Relaxed structures: Ni3Pd3AgBi

In Ni3Pd3AgBi, the spins of the Ni atoms were started parallel, alternating in sign from one plane of Ni to the next, or absent. Indices refer to the conventional cell of the ordered crystal (Amm2). On the tetragonal axes of the simpler crystal in which Ni and Pd aren't told apart, (001) is of the type {110}. The atoms, the lattice and the sizes of the moments relaxed in each state.

Ni3Pd3AgBi (Amm2), spins ferromagnetic, relaxed in PBEsol:
{"group": "Amm2", "cell": {"a": 3.917, "b": 7.82, "c": 7.502}, "sites": [["Ag", "2b", 0.5, 0, 0.0085], ["Bi", "2b", 0.5, 0, 0.4891], ["Ni", "2a", 0, 0, 0.2448], ["Ni", "4e", 0.5, 0.2491, 0.2507], ["Pd", "2a", 0, 0, 0.7523], ["Pd", "4d", 0, 0.2446, 0.002]]}

Ni3Pd3AgBi (Amm2), spins ferromagnetic, relaxed in r2SCAN (doubtful):
{"group": "Amm2", "cell": {"a": 3.919, "b": 7.87, "c": 7.635}, "sites": [["Ag", "2b", 0.5, 0, 0.0066], ["Bi", "2b", 0.5, 0, 0.4915], ["Ni", "2a", 0, 0, 0.2435], ["Ni", "4e", 0.5, 0.2449, 0.2509], ["Pd", "2a", 0, 0, 0.7525], ["Pd", "4d", 0, 0.2449, 0.002]]}

Ni3Pd3AgBi (Amm2), spins alternating (001) planes, relaxed in PBEsol:
{"group": "Amm2", "cell": {"a": 3.903, "b": 7.833, "c": 7.516}, "sites": [["Ag", "2b", 0.5, 0, 0.0085], ["Bi", "2b", 0.5, 0, 0.489], ["Ni", "2a", 0, 0, 0.2448], ["Ni", "4e", 0.5, 0.2488, 0.2508], ["Pd", "2a", 0, 0, 0.7522], ["Pd", "4d", 0, 0.2446, 0.002]]}

Ni3Pd3AgBi (Amm2), no spin, relaxed in PBEsol:
{"group": "Amm2", "cell": {"a": 3.924, "b": 7.853, "c": 7.45}, "sites": [["Ag", "2b", 0.5, 0, 0.0089], ["Bi", "2b", 0.5, 0, 0.4883], ["Ni", "2a", 0, 0, 0.2455], ["Ni", "4e", 0.5, 0.2499, 0.2507], ["Pd", "2a", 0, 0, 0.7519], ["Pd", "4d", 0, 0.2443, 0.002]]}

Ni3Pd3AgBi (Amm2), no spin, relaxed in r2SCAN:
{"group": "Amm2", "cell": {"a": 3.943, "b": 7.929, "c": 7.494}, "sites": [["Ag", "2b", 0.5, 0, 0.0087], ["Bi", "2b", 0.5, 0, 0.4877], ["Ni", "2a", 0, 0, 0.2462], ["Ni", "4e", 0.5, 0.2485, 0.2508], ["Pd", "2a", 0, 0, 0.7512], ["Pd", "4d", 0, 0.2441, 0.0023]]}
